Computed properties of Ga5PAs4 (R3m)

This crystal was built from In5PAs4 (R3m; itself made from InAs by substitution) by replacing In by Ga.

How was it computed?
Structure relaxed by PBE in the program VASP. Also run on that structure: r2SCAN (VASP). Relaxed separately: the machine-learned potential PET-MAD-S 1.6.

Computing times, on virtual CPUs of a shared server
Method | k-points | One run
PBE (VASP) | 8×8×8 | 4.5 min on 2 CPUs
r2SCAN (VASP) | 8×8×8 | 7 min on 6 CPUs
PET-MAD-S 1.6 | n/a | under 1 s on 1 CPU
One run is the wall time to compute the 10-atom cell from scratch, at fixed geometry with those k-points, plus any analysis of its bands, orbitals and charges, which differs between methods.

The formation energy's elemental references include orthorhombic P.

What does the calculation predict?
Property | PBE | PET-MAD-S 1.6 | r2SCAN
Band gap (eV) | 0.36 | n/a | 0.81
Formation energy (eV/atom) | −0.356 | −0.454 | n/a
Volume per atom (Å³) | 23.14 | 22.28 | n/a
Bulk modulus (GPa) | n/a | 66 | n/a

In PBE the gap is direct; the valence edge is mainly As p; the conduction edge is mainly Ga s and As s.

What has been measured?
The measured band gap is 1.62 eV at 300 K (quoted by Dudarev, 2023; on samples of about this composition whose sites are disordered), while PBE gives 0.36 eV.

What is known of its stability?
At 0 K, PET-MAD-S 1.6 finds no imaginary vibration in a supercell of 40 atoms.

Where are the atoms?
The crystal is trigonal (R3m). Its primitive cell in POSCAR format:
Ga5PAs4
1.0
-4.0297 0 0
2.0148 -3.4898 0
2.0148 1.1633 16.4514
P As Ga
1 4 5
Direct
0.4 0.2 0.6
0.9992 0.9996 0.9988
0.1977 0.5989 0.7966
0.6023 0.8012 0.4035
0.8008 0.4004 0.2012
0.2984 0.6492 0.9476
0.4968 0.2484 0.7452
0.7032 0.8516 0.5548
0.9015 0.4508 0.3523
0.1 0.05 0.15